NaLaTiSnO6 (P4/mmm)

NaLaTiSnO6 was derived from NaLaZr2O6 (P4/mmm; itself made from SrTiO3 by substitution) by replacing Zr by Ti, then making a 2 + 2 superlattice of Ti and Sn (001) planes.

Method
We optimised the atoms and lattice with plane-wave PBEsol in VASP, keeping the symmetry. For comparison we relaxed it with the machine-learned potential SevenNet-l3i5.

Computing times, on virtual CPUs of a shared server
Method | k-points | One run
PBEsol (VASP) | 5×5×1 | 4.5 min on 1 CPU
SevenNet-l3i5 | n/a | 1.5 s on 1 CPU
One run is the wall time to compute the 20-atom cell from scratch, at fixed geometry with those k-points, plus any analysis of its bands, orbitals and charges, which differs between methods.

A machine-learned potential finds that this structure, once disturbed, distorts and gains at least 24 meV per atom.

Structure
Tetragonal, P4/mmm (No. 123), with a = 3.940 Å, c = 15.961 Å
O 4i (0, 1/2, 0.1474), 4i (0, 1/2, 0.3714), 2h (1/2, 1/2, 0.2595), 1c (1/2, 1/2, 0), 1d (1/2, 1/2, 1/2)
Na 1a (0, 0, 0), 1b (0, 0, 1/2)
Sn 2h (1/2, 1/2, 0.1261)
Ti 2h (1/2, 1/2, 0.3826)
La 2g (0, 0, 0.2621)

Ti has 6 O at 1.87 to 1.98 Å.

Properties
Band gap (eV): PBEsol gives 1.91
Formation energy (eV/atom): PBEsol gives −2.667, SevenNet-l3i5 gives −2.553
Volume per atom (Å³): PBEsol gives 12.39, SevenNet-l3i5 gives 12.77
Harmonic-mean electron mass (m_e): PBEsol gives 0.679

In PBEsol the gap is indirect; the valence edge is mainly O p; the conduction edge is mainly Ti d.

Stability
At 0 K, SevenNet-l3i5 finds it unstable, with imaginary vibration at the zone centre (down to 125i cm⁻¹).